Relaxed structures: BiSbTe3

Films of BiSbTe3 with (100) faces were cut to different thicknesses. Each has the bulk's composition, and bare surfaces. Indices refer to the conventional cell of the ordered crystal (Immm). The in-plane lattice was held at the bulk's, and all atoms relaxed.

BiSbTe3 (Immm), relaxed in PBE (VASP):
{"group": "Immm", "cell": {"a": 4.557, "b": 6.429, "c": 22.635}, "sites": [["Bi", "4j", 0, 0.5, 0.3016], ["Sb", "4j", 0, 0.5, 0.0978], ["Te", "2b", 0, 0.5, 0.5], ["Te", "2c", 0, 0, 0.5], ["Te", "4i", 0, 0, 0.1038], ["Te", "4i", 0, 0, 0.3068]]}

The (100) surface of BiSbTe3 (Immm), 4.6 Å film, relaxed in PBE (VASP):
20
Lattice="22.6358 0 0 0 6.4293 0 0 0 15.2784" pbc="T T F"
Te 8.225 3.215 4.773
Te 14.41 3.215 4.773
Sb 8.697 0 4.969
Sb 13.939 0 4.969
Te 11.318 0 6.294
Te 11.318 3.215 6.574
Te 7.778 0 7.573
Te 14.857 0 7.573
Bi 8.432 3.215 7.592
Bi 14.204 3.215 7.592
Bi 2.886 0 7.687
Bi 19.75 0 7.687
Te 3.539 3.215 7.705
Te 19.096 3.215 7.705
Te 0 0 8.704
Te 0 3.215 8.984
Sb 2.621 3.215 10.31
Sb 20.014 3.215 10.31
Te 3.092 0 10.506
Te 19.543 0 10.506

The (100) surface of BiSbTe3 (Immm), 6.8 Å film, relaxed in PBE (VASP):
30
Lattice="22.6358 0 0 0 6.4293 0 0 0 17.5568" pbc="T T F"
Te 0 0 5.954
Sb 9.891 0 6.041
Sb 12.745 0 6.041
Te 4.455 3.215 6.543
Te 9.254 3.215 6.537
Te 13.382 3.215 6.537
Te 18.181 3.215 6.543
Bi 4.021 0 6.647
Bi 18.615 0 6.647
Te 0 3.215 6.597
Te 1.945 0 8.778
Te 6.158 0 8.778
Te 11.318 0 8.778
Te 16.478 0 8.778
Te 20.69 0 8.778
Sb 2.084 3.215 8.778
Bi 6.617 3.215 8.778
Te 11.318 3.215 8.778
Bi 16.018 3.215 8.778
Sb 20.552 3.215 8.778
Bi 4.021 0 10.91
Bi 18.615 0 10.91
Te 0 3.215 10.96
Te 4.455 3.215 11.013
Te 9.254 3.215 11.02
Te 13.382 3.215 11.02
Te 18.181 3.215 11.013
Sb 9.891 0 11.516
Sb 12.745 0 11.516
Te 0 0 11.603

The (100) surface of BiSbTe3 (Immm), 9.1 Å film, relaxed in PBE (VASP):
40
Lattice="22.6358 0 0 0 6.4293 0 0 0 19.8352" pbc="T T F"
Te 0 0 5.741
Te 8.372 3.215 6.153
Te 14.264 3.215 6.153
Sb 8.43 0 6.339
Sb 14.206 0 6.339
Bi 2.725 0 6.94
Bi 19.911 0 6.94
Te 11.318 3.215 6.855
Te 3.526 3.215 7.075
Te 19.11 3.215 7.075
Te 11.318 0 7.371
Te 0 3.215 7.932
Te 6.186 0 8.097
Te 16.45 0 8.097
Bi 6.431 3.215 8.423
Bi 16.205 3.215 8.423
Sb 2.158 3.215 9.671
Sb 20.477 3.215 9.671
Te 2.142 0 9.783
Te 20.494 0 9.783
Te 9.176 3.215 10.052
Te 13.459 3.215 10.052
Sb 9.16 0 10.165
Sb 13.476 0 10.165
Bi 4.887 0 11.412
Bi 17.749 0 11.412
Te 5.132 3.215 11.738
Te 17.504 3.215 11.738
Te 11.318 0 11.903
Te 0 3.215 12.464
Te 7.792 0 12.76
Te 14.844 0 12.76
Bi 8.593 3.215 12.896
Bi 14.043 3.215 12.896
Te 0 0 12.98
Sb 2.888 3.215 13.496
Sb 19.748 3.215 13.496
Te 2.946 0 13.682
Te 19.69 0 13.682
Te 11.318 3.215 14.095
